Computed properties of CsLuCdBr6 (P312)

This crystal was modelled from CsScCdBr6 (P312) by replacing Sc by Lu.

HSE06: hybrid DFT (our DFT code), gave the structure
r2SCAN: meta-GGA DFT (our DFT code), relaxed for itself
MACE-MPA-0: machine-learned potential, relaxed for itself

Computing times, on virtual CPUs of a shared AMD EPYC server
Method | k-points | One run
HSE06 (our DFT code) | 5×5×4 | 93 s on 6 CPUs
r2SCAN (our DFT code) | 5×5×4 | 90 s on 1 CPU
LAK (VASP) | 5×5×4 | not given
mBEEF (VASP) | 5×5×4 | not given
DD-r2SCANH (VASP) | 3×3×2 | not given
MACE-MPA-0 | n/a | under 1 s on 1 CPU
One run is the wall time to compute the 9-atom cell from scratch, at fixed geometry with those k-points, plus any analysis of its bands, orbitals and charges, which differs between methods. One run of DD-r2SCANH (VASP) leaves out the run for its permittivity.

The formation energy's elemental references include the Br2 molecule.

data_CsLuCdBr6
_symmetry_space_group_name_H-M 'P312'
_symmetry_Int_Tables_number 149
_cell_length_a 7.226
_cell_length_b 7.226
_cell_length_c 8.165
_cell_angle_alpha 90
_cell_angle_beta 90
_cell_angle_gamma 120
loop_
_atom_site_label
_atom_site_fract_x
_atom_site_fract_y
_atom_site_fract_z
Lu1 0.6667 0.3333 0.5
Br1 0.3768 0.0037 0.3041
Cd1 0.3333 0.6667 0.5
Cs1 0 0 0

Cs has 6 Br at 3.67 Å; Lu has 6 Br at 2.76 Å; Cd has 6 Br at 2.80 Å.

Band gap (eV): HSE06 gives 4.60, r2SCAN gives 4.02
Formation energy (eV/atom): HSE06 gives −1.765, r2SCAN gives −1.876, MACE-MPA-0 gives −1.722
Volume per atom (Å³): HSE06 gives 41.03, r2SCAN gives 40.39, MACE-MPA-0 gives 42.46
Bulk modulus (GPa): MACE-MPA-0 gives 11
Harmonic-mean electron mass (m_e): r2SCAN gives 0.648
Shear modulus (GPa): MACE-MPA-0 gives 5

In HSE06 the gap is direct. The hybrid DD-r2SCANH in the program VASP disagrees on the band gap, giving 6.43 eV. LDA in the program GPAW disagrees on the volume per atom, giving 36.47 Å³.

At 0 K, HSE06 finds no imaginary vibration at the zone centre.